Relaxed structures: WMoTe4

One point defect at a time was put into WMoTe4: Mo interstitial; Te interstitial. The perfect cell has 24 atoms. Its lattice was held, and the atoms relaxed.

A neutral Mo interstitial in WMoTe4 (Pmma), 24-atom cell, relaxed in rev-vdW-DF2 (VASP):
{"group": "Amm2", "cell": {"a": 14.084, "b": 7.072, "c": 12.251}, "sites": [["Mo", "2b", 0.5, 0, 0.7345], ["Mo", "4d", 0, 0.2486, 0.3252], ["Mo", "4e", 0.5, 0.2041, 0.1283], ["Te", "4c", 0.1291, 0, 0.9056], ["Te", "4c", 0.1303, 0, 0.407], ["Te", "4c", 0.3459, 0, 0.0712], ["Te", "4c", 0.3615, 0, 0.5783], ["Te", "8f", 0.1278, 0.2497, 0.6579], ["Te", "8f", 0.3766, 0.2406, 0.3237], ["W", "2a", 0, 0, 0.0722], ["W", "2a", 0, 0, 0.5722], ["W", "2b", 0.5, 0, 0.4291], ["W", "2b", 0.5, 0, 0.939]]}

A neutral Te interstitial in WMoTe4 (Pmma), 24-atom cell, relaxed in rev-vdW-DF2 (VASP):
{"group": "C2/m", "cell": {"a": 12.251, "b": 7.072, "c": 14.084, "beta": 90.0}, "sites": [["Mo", "4i", 0.166, 0.5, 0.7794], ["Mo", "4i", 0.1686, 0, 0.7707], ["Te", "2c", 0, 0, 0.5], ["Te", "4i", 0.1645, 0, 0.1014], ["Te", "4i", 0.1672, 0.5, 0.1008], ["Te", "4i", 0.1672, 0.5, 0.3626], ["Te", "4i", 0.1725, 0, 0.3514], ["Te", "8j", 0.0823, 0.2464, 0.8992], ["Te", "8j", 0.0864, 0.2584, 0.6482], ["W", "8j", 0.0841, 0.2544, 0.2293]]}
